Relaxed structures: GaP

In GaP, one Ga atom in 18 was replaced by Zn or Sn. All runs used one cell of 36 atoms, in which the atoms and the lattice relaxed.

Zn substituting for Ga in GaP (P63mc), 1 in 18, relaxed in r2SCAN (VASP):
{"group": "R3m", "cell": {"a": 11.495, "c": 19.039}, "sites": [["Ga", "3a", 0, 0, 0.0551], ["Ga", "3a", 0, 0, 0.3888], ["Ga", "9b", 0.2198, 0.1099, 0.5548], ["Ga", "9b", 0.2217, 0.4435, 0.5548], ["Ga", "9b", 0.222, 0.444, 0.8887], ["Ga", "18c", 0.0023, 0.3342, 0.3891], ["P", "3a", 0, 0, 0.2644], ["P", "3a", 0, 0, 0.5981], ["P", "3a", 0, 0, 0.9311], ["P", "9b", 0.2209, 0.1105, 0.7649], ["P", "9b", 0.2219, 0.4439, 0.0973], ["P", "9b", 0.222, 0.444, 0.7644], ["P", "18c", 0.0008, 0.3337, 0.2647], ["Zn", "3a", 0, 0, 0.7211]]}

Sn substituting for Ga in GaP (P63mc), 1 in 18, relaxed in r2SCAN (VASP):
{"group": "R3m", "cell": {"a": 11.614, "c": 19.01}, "sites": [["Ga", "3a", 0, 0, 0.0549], ["Ga", "3a", 0, 0, 0.3887], ["Ga", "9b", 0.2207, 0.4414, 0.2215], ["Ga", "9b", 0.221, 0.4419, 0.5578], ["Ga", "9b", 0.2219, 0.1109, 0.2221], ["Ga", "18c", 0.001, 0.3371, 0.7219], ["P", "3a", 0, 0, 0.2637], ["P", "3a", 0, 0, 0.5913], ["P", "3a", 0, 0, 0.9292], ["P", "9b", 0.2142, 0.4285, 0.4334], ["P", "9b", 0.222, 0.111, 0.0971], ["P", "9b", 0.2222, 0.1111, 0.4304], ["P", "18c", 0.0002, 0.3326, 0.2642], ["Sn", "3a", 0, 0, 0.7248]]}

Sn substituting for Ga in GaP (P63mc), 1 in 18, relaxed in PBEsol (VASP):
{"group": "R3m", "cell": {"a": 11.585, "c": 18.941}, "sites": [["Ga", "3a", 0, 0, 0.055], ["Ga", "3a", 0, 0, 0.3888], ["Ga", "9b", 0.2206, 0.4412, 0.2214], ["Ga", "9b", 0.2211, 0.4422, 0.5579], ["Ga", "9b", 0.2218, 0.1109, 0.2222], ["Ga", "18c", 0.0012, 0.3372, 0.7219], ["P", "3a", 0, 0, 0.2637], ["P", "3a", 0, 0, 0.5909], ["P", "3a", 0, 0, 0.9293], ["P", "9b", 0.2141, 0.4282, 0.4335], ["P", "9b", 0.2219, 0.111, 0.0971], ["P", "9b", 0.2221, 0.111, 0.4303], ["P", "18c", 0.0001, 0.3326, 0.2641], ["Sn", "3a", 0, 0, 0.7248]]}
